Relaxed structures: In3AlN4

Biaxial strain was applied to In3AlN4 in the (10-10) plane. Positive strain is tensile. Indices refer to the conventional cell of the ordered crystal (R3m). The atoms and the rest of the lattice relaxed, so that the only stress is the imposed one.

In3AlN4 (R3m), -1% biaxial strain in the (10-10) plane, relaxed in PBEsol (VASP):
{"group": "Cm", "cell": {"a": 5.968, "b": 3.381, "c": 11.3, "beta": 99.6}, "sites": [["Al", "2a", 0.0002, 0.5, 0.5023], ["In", "2a", 0.001, 0, 0.9999], ["In", "2a", 0.2473, 0, 0.7388], ["In", "2a", 0.255, 0.5, 0.2619], ["N", "2a", 0.0556, 0.5, 0.669], ["N", "2a", 0.0631, 0, 0.1913], ["N", "2a", 0.3092, 0, 0.93], ["N", "2a", 0.3186, 0.5, 0.4568]]}

In3AlN4 (R3m), -2% biaxial strain in the (10-10) plane, relaxed in PBEsol (VASP):
{"group": "Cm", "cell": {"a": 6.024, "b": 3.347, "c": 11.173, "beta": 99.24}, "sites": [["Al", "2a", 0.4995, 0, 0.5019], ["In", "2a", 0.0017, 0, 0.9993], ["In", "2a", 0.2482, 0, 0.7382], ["In", "2a", 0.2557, 0.5, 0.2615], ["N", "2a", 0.0552, 0.5, 0.6696], ["N", "2a", 0.0624, 0, 0.1917], ["N", "2a", 0.3086, 0, 0.9304], ["N", "2a", 0.3186, 0.5, 0.4573]]}

In3AlN4 (R3m), -3% biaxial strain in the (10-10) plane, relaxed in PBEsol (VASP):
{"group": "Cm", "cell": {"a": 6.082, "b": 3.313, "c": 11.046, "beta": 98.91}, "sites": [["Al", "2a", 0.4989, 0, 0.5015], ["In", "2a", 0.0026, 0, 0.9987], ["In", "2a", 0.2493, 0, 0.7376], ["In", "2a", 0.2564, 0.5, 0.261], ["N", "2a", 0.0548, 0.5, 0.6701], ["N", "2a", 0.0616, 0, 0.1923], ["N", "2a", 0.3079, 0, 0.931], ["N", "2a", 0.3185, 0.5, 0.4579]]}

In3AlN4 (R3m), -3% biaxial strain in the (10-10) plane, other dimensions held, relaxed in PBEsol (VASP):
{"group": "Cm", "cell": {"a": 5.915, "b": 3.313, "c": 11.094, "beta": 100.24}, "sites": [["Al", "2a", 0.4987, 0, 0.5014], ["In", "2a", 0.0033, 0, 0.9997], ["In", "2a", 0.2512, 0, 0.7383], ["In", "2a", 0.2553, 0.5, 0.2623], ["N", "2a", 0.0566, 0.5, 0.669], ["N", "2a", 0.0603, 0, 0.1916], ["N", "2a", 0.3085, 0, 0.93], ["N", "2a", 0.3162, 0.5, 0.4577]]}
